Computed properties of Pt3Bi4Te2 (P31m)

The starting structure is a calculated one, made by putting other elements into a structure from the Materials Project or the Crystallography Open Database and relaxing it with the learned potential PET-OMat.

Method
We optimised the atoms and lattice with plane-wave r2SCAN in our DFT code, keeping the symmetry. We then ran the hybrid HISS (our DFT code) on the result. For comparison we relaxed it with PBEsol (our DFT code) and the machine-learned potential PET-OMat-S.

Computing times, on virtual CPUs of a shared AMD EPYC server
Method | k-points | One run
r2SCAN (our DFT code) | 5×5×6 | 86 s on 1 CPU
r2SCAN (VASP) | 5×5×6 | not given
PBEsol (our DFT code) | 5×5×6 | 56 s on 1 CPU
HSE06 (our DFT code) | 5×5×6 | 68 s on 8 CPUs
HISS (our DFT code) | 5×5×6 | 91 s on 8 CPUs
PET-OMat-S | n/a | under 1 s on 1 CPU
One run is the wall time to compute the 9-atom cell from scratch, at fixed geometry with those k-points, plus any analysis of its bands, orbitals and charges, which differs between methods.

HISS tends to make a metal's bands too wide and its moments too large, so a GGA is often nearer to measurement. HISS is a doubly range-separated hybrid on PBE, with exact exchange only at middle range. The density of states is a broadened average over interpolated bands, and can be 20% or more from the value at the Fermi level itself.

Structure
The crystal is trigonal (P31m). Its primitive cell in JSON:
{"lattice_angstrom": [[7.125, 0.0, 0.0], [-3.5625, 6.1704, 0.0], [0.0, 0.0, 5.5312]], "species": ["Te", "Te", "Pt", "Pt", "Pt", "Bi", "Bi", "Bi", "Bi"], "fractional": [[0.3333, 0.6667, 0.2346], [0.6667, 0.3333, 0.2346], [0.3393, 0.0, 0.0005], [0.0, 0.3393, 0.0005], [0.6607, 0.6607, 0.0005], [0.0, 0.0, 0.2511], [0.6797, 0.0, 0.739], [0.0, 0.6797, 0.739], [0.3203, 0.3203, 0.739]]}

Properties
Property | r2SCAN | PBEsol | PET-OMat-S | HISS
Formation energy (eV/atom) | −0.317 | −0.290 | −0.265 | n/a
Volume per atom (Å³) | 27.02 | 25.87 | 27.57 | n/a
Bulk modulus (GPa) | n/a | 56 | 27 | n/a
Density of states at E_F (states/eV per atom) | 0.37 | 0.39 | n/a | 0.30
Highest phonon at Γ (cm⁻¹) | n/a | 155 | 142 | n/a

It has no band gap in r2SCAN. It has none in HSE06 or HISS either.

Stability
At 0 K, PBEsol finds no imaginary vibration at the zone centre.